Relaxed structures: Ge3N4

Biaxial strain was applied to Ge3N4 in the (0001) plane. Positive strain is tensile. The atoms and the rest of the lattice relaxed, so that the only stress is the imposed one.

Ge3N4 (P63/m), -0.5% biaxial strain in the (0001) plane, relaxed in PBEsol:
{"group": "P6_3/m", "cell": {"a": 8.016, "c": 3.092}, "sites": [["Ge", "6h", 0.1683, 0.4063, 0.75], ["N", "2d", "1/3", "2/3", 0.75], ["N", "6h", 0.0254, 0.3301, 0.25]]}

Ge3N4 (P63/m), +0.5% biaxial strain in the (0001) plane, relaxed in PBEsol:
{"group": "P6_3/m", "cell": {"a": 8.097, "c": 3.078}, "sites": [["Ge", "6h", 0.1705, 0.4068, 0.75], ["N", "2d", "1/3", "2/3", 0.75], ["N", "6h", 0.0262, 0.3306, 0.25]]}

Ge3N4 (P63/m), +1% biaxial strain in the (0001) plane, relaxed in PBEsol:
{"group": "P6_3/m", "cell": {"a": 8.137, "c": 3.071}, "sites": [["Ge", "6h", 0.1714, 0.4071, 0.75], ["N", "2d", "1/3", "2/3", 0.75], ["N", "6h", 0.0265, 0.3309, 0.25]]}

Ge3N4 (P63/m), +1% biaxial strain in the (0001) plane, other dimensions held, relaxed in PBEsol:
{"group": "P6_3/m", "cell": {"a": 8.137, "c": 3.085}, "sites": [["Ge", "6h", 0.1716, 0.4069, 0.75], ["N", "2d", "1/3", "2/3", 0.75], ["N", "6h", 0.0271, 0.3309, 0.25]]}
